Relaxed structures: Zr2Ni2In

In Zr2Ni2In, every Ni atom was replaced by Co or Au. Each began in the structure of Zr2Ni2In, and the atoms and the lattice relaxed within its symmetry.

Zr2Co2In (P4/mbm), relaxed in PBE (VASP):
{"group": "P4/mbm", "cell": {"a": 7.231, "c": 3.27}, "sites": [["Co", "4g", 0.1269, 0.6269, 0], ["In", "2a", 0, 0, 0], ["Zr", "4h", 0.1675, 0.3325, 0.5]]}

Zr2Au2In (P4/mbm), unstable to distortion according to a learned potential, relaxed in PBE (VASP):
{"group": "P4/mbm", "cell": {"a": 7.636, "c": 3.593}, "sites": [["Au", "4g", 0.128, 0.628, 0], ["In", "2a", 0, 0, 0], ["Zr", "4h", 0.172, 0.328, 0.5]]}

Zr2Au2In (P4/mbm), held on the lattice of Zr2Ni2In, relaxed in PBE (VASP):
{"group": "P4/mbm", "cell": {"a": 7.222, "c": 3.343}, "sites": [["Au", "4g", 0.1284, 0.6284, 0], ["In", "2a", 0, 0, 0], ["Zr", "4h", 0.1729, 0.3271, 0.5]]}
